Relaxed structures: Rb2CaCl2I2

In Rb2CaCl2I2, a fraction x of the Cl atoms was replaced by Br. Every composition used one cell of 7 atoms with 2 of these sites, and the atoms and the lattice relaxed.

Rb2CaCl2I2 (I4/mmm), relaxed in r2SCAN+D3(BJ) (GPAW):
{"group": "I4/mmm", "cell": {"a": 5.34, "c": 18.344}, "sites": [["Ca", "2a", 0, 0, 0], ["Cl", "4c", 0, 0.5, 0], ["I", "4e", 0, 0, 0.1694], ["Rb", "4e", 0, 0, 0.3683]]}

Rb2CaCl2I2 (I4/mmm), relaxed in rev-vdW-DF2 (CP2K):
{"group": "I4/mmm", "cell": {"a": 5.362, "c": 18.456}, "sites": [["Ca", "2a", 0, 0, 0], ["Cl", "4c", 0, 0.5, 0], ["I", "4e", 0, 0, 0.1685], ["Rb", "4e", 0, 0, 0.3682]]}

Rb2CaBrClI2 (Immm), unstable to distortion according to a learned potential, relaxed in PBEsol (our DFT code):
{"group": "Immm", "cell": {"a": 5.294, "b": 5.595, "c": 18.399}, "sites": [["Br", "2d", 0, 0.5, 0], ["Ca", "2a", 0, 0, 0], ["Cl", "2b", 0, 0.5, 0.5], ["I", "4i", 0, 0, 0.1677], ["Rb", "4i", 0, 0, 0.3649]]}

Rb2CaBrClI2 (Immm), unstable to distortion according to a learned potential, relaxed in r2SCAN (our DFT code):
{"group": "Immm", "cell": {"a": 5.351, "b": 5.656, "c": 18.676}, "sites": [["Br", "2d", 0, 0.5, 0], ["Ca", "2a", 0, 0, 0], ["Cl", "2b", 0, 0.5, 0.5], ["I", "4i", 0, 0, 0.1674], ["Rb", "4i", 0, 0, 0.365]]}

Rb2CaBrClI2 (Immm), unstable to distortion according to a learned potential, relaxed in LDA (Quantum ESPRESSO):
{"group": "Immm", "cell": {"a": 5.19, "b": 5.47, "c": 17.849}, "sites": [["Br", "2d", 0, 0.5, 0], ["Ca", "2a", 0, 0, 0], ["Cl", "2b", 0, 0.5, 0.5], ["I", "4i", 0, 0, 0.1699], ["Rb", "4i", 0, 0, 0.3666]]}

Rb2CaBrClI2 (Immm), unstable to distortion according to a learned potential, relaxed in r2SCAN+D3(BJ) (GPAW):
{"group": "Immm", "cell": {"a": 5.317, "b": 5.613, "c": 18.458}, "sites": [["Br", "2d", 0, 0.5, 0], ["Ca", "2a", 0, 0, 0], ["Cl", "2b", 0, 0.5, 0.5], ["I", "4i", 0, 0, 0.1687], ["Rb", "4i", 0, 0, 0.3654]]}

Rb2CaBrClI2 (Immm), unstable to distortion according to a learned potential, relaxed in rev-vdW-DF2 (CP2K):
{"group": "Immm", "cell": {"a": 5.332, "b": 5.64, "c": 18.559}, "sites": [["Br", "2d", 0, 0.5, 0], ["Ca", "2a", 0, 0, 0], ["Cl", "2b", 0, 0.5, 0.5], ["I", "4i", 0, 0, 0.1679], ["Rb", "4i", 0, 0, 0.3651]]}

Rb2CaBr2I2 (I4/mmm), unstable to distortion according to a learned potential, relaxed in LDA (Quantum ESPRESSO):
{"group": "I4/mmm", "cell": {"a": 5.458, "c": 17.797}, "sites": [["Br", "4c", 0, 0.5, 0], ["Ca", "2a", 0, 0, 0], ["I", "4e", 0, 0, 0.17], ["Rb", "4e", 0, 0, 0.3665]]}

Rb2CaBr2I2 (I4/mmm), unstable to distortion according to a learned potential, relaxed in r2SCAN+D3(BJ) (GPAW):
{"group": "I4/mmm", "cell": {"a": 5.6, "c": 18.423}, "sites": [["Br", "4c", 0, 0.5, 0], ["Ca", "2a", 0, 0, 0], ["I", "4e", 0, 0, 0.1688], ["Rb", "4e", 0, 0, 0.3651]]}

Rb2CaBr2I2 (I4/mmm), unstable to distortion according to a learned potential, relaxed in rev-vdW-DF2 (CP2K):
{"group": "I4/mmm", "cell": {"a": 5.62, "c": 18.511}, "sites": [["Br", "4c", 0, 0.5, 0], ["Ca", "2a", 0, 0, 0], ["I", "4e", 0, 0, 0.1679], ["Rb", "4e", 0, 0, 0.3646]]}
